Crystal record: PbAl2SnO6 (Imm2)

This crystal was derived from SrAl2HfO6 (Imm2; itself made from LaAlO3 by substitution) by replacing Sr by Pb, then replacing Hf by Sn.

VASP relaxed the cell in PBE, with PBE PAW potentials (O, Al, Sn_d, Pb_d), a 520 eV cutoff, Gaussian smearing of 0.02 eV. That geometry also served for the hybrid HSE06@PBE (GPAW). A copy was also relaxed with the machine-learned potential MACE-MPA-0+D3(BJ).

Computing times, on virtual CPUs of a shared server
Method | k-points | One run
PBE (VASP) | 7×7×7 | not given
LAK (VASP) | 7×7×7 | not given
HSE06@PBE (GPAW) | 4×4×4 | 5.3 min on 4 CPUs
MACE-MPA-0+D3(BJ) | n/a | under 1 s on 1 CPU
One run is the wall time to compute the 10-atom cell from scratch, at fixed geometry with those k-points, plus any analysis of its bands, orbitals and charges, which differs between methods.

A machine-learned potential finds that this structure, once disturbed, distorts and gains at least 6 meV per atom. Spin-orbit coupling is left out of the properties listed below, though the crystal holds Pb.

data_PbAl2SnO6
_symmetry_space_group_name_H-M 'Imm2'
_symmetry_Int_Tables_number 44
_cell_length_a 5.54
_cell_length_b 7.586
_cell_length_c 5.258
_cell_angle_alpha 90
_cell_angle_beta 90
_cell_angle_gamma 90
loop_
_atom_site_label
_atom_site_fract_x
_atom_site_fract_y
_atom_site_fract_z
O1 0.2223 0.3041 0.2182
O2 0.5 0 0.15
O3 0 0 0.437
Al1 0 0.2382 0.4991
Pb1 0 0 0.998
Sn1 0 0.5 0.0439

Property | PBE | HSE06@PBE | MACE-MPA-0+D3(BJ)
Band gap (eV) | 0.74 | 1.89 | n/a
Formation energy (eV/atom) | −2.036 | n/a | −2.276
Volume per atom (Å³) | 11.05 | n/a | 10.90
Harmonic-mean electron mass (m_e) | 0.469 | n/a | n/a

In PBE the gap is indirect; the valence edge is mainly O p and Pb s; the conduction edge is mainly O p and Sn s.

At 0 K, MACE-MPA-0+D3(BJ) finds it unstable, with imaginary vibration at the zone centre (down to 86i cm⁻¹).